Orthorhombic BaCa3Co2Na2N2 from first principles

BaCa3Co2Na2N2 was modelled from Ba2CoAgN (P4/mmm) by replacing Ag by Na, then replacing 75% of the Ba by Ca in an ordered pattern.

The geometry is from r2SCAN (our DFT code, 500 eV cutoff) under symmetry constraints. Values from the hybrid HSE06 (our DFT code), PBEsol (our DFT code) and the machine-learned potential SevenNet-0 follow a separate relaxation.

Computing times, on virtual CPUs of a shared AMD EPYC server
Method | k-points | One run
r2SCAN (our DFT code) | 6×6×6 | 96 s on 1 CPU
r2SCAN (VASP) | 6×6×6 | not given
PBEsol (our DFT code) | 6×6×6 | 50 s on 1 CPU
r2SCAN (our DFT code, second run) | 6×6×6 | 62 s on 1 CPU
r2SCAN-L (VASP) | 6×6×6 | not given
HSE06 (our DFT code) | 6×6×6 | 55 s on 8 CPUs
SevenNet-0 | n/a | under 1 s on 1 CPU
PBEsol+DMFT (w2dynamics) | 6×6×6 | not given
One run is the wall time to compute the 10-atom cell from scratch, at fixed geometry with those k-points, plus any analysis of its bands, orbitals and charges, which differs between methods. DMFT's k-points and times are for primitive cells, which can have fewer atoms, and one run covers its bands and all the iterations of its loop.

The properties listed below are for a state with no moment on Co. HSE06 tends to make a metal's bands too wide and its moments too large, so a GGA is often nearer to measurement. The density of states is a broadened average over interpolated bands, and can be 20% or more from the value at the Fermi level itself.

{"space_group": "Fmmm (No. 69)", "abc_angstrom": [7.162, 10.565, 10.973], "angles": [90, 90, 90], "sites": [["N", "8i", 0, 0, 0.2581], ["Co", "8d", 0.25, 0, 0.25], ["Na", "8e", 0.25, 0.25, 0], ["Ca", "8c", 0, 0.25, 0.25], ["Ca", "4b", 0, 0, 0.5], ["Ba", "4a", 0, 0, 0]]}

Formation energy (eV/atom): r2SCAN gives −0.142, HSE06 gives 0.047, PBEsol gives −0.226, SevenNet-0 gives −0.162
Volume per atom (Å³): r2SCAN gives 20.76, HSE06 gives 20.85, PBEsol gives 20.16, SevenNet-0 gives 21.56
Bulk modulus (GPa): PBEsol gives 55, SevenNet-0 gives 48
Density of states within 0.4 eV of E_F (states/eV per atom): r2SCAN gives 0.52, HSE06 gives 0.43, PBEsol gives 0.54
Shear modulus (GPa): PBEsol gives 30, SevenNet-0 gives 22
Debye temperature from elasticity (K): PBEsol gives 346, SevenNet-0 gives 302

It has no band gap in r2SCAN. It has none in HSE06 either. Dynamical mean-field theory (PBEsol+DMFT in w2dynamics; U = 8.1 eV and J = 0.88 eV on Co d; a static U of 6 eV on N p) describes the paramagnet at 600 K. Such results depend on U and J, and some true Mott insulators stay metals. The paramagnet is a Fermi liquid. It has a mass enhancement of 1.3 and no large unscreened d moment.

At 0 K, PBEsol finds no imaginary vibration at the zone centre. Its r2SCAN energy of mixing from Ba2CoNaN and Ca2CoNaN in the P4/mmm structure is +35 meV/atom.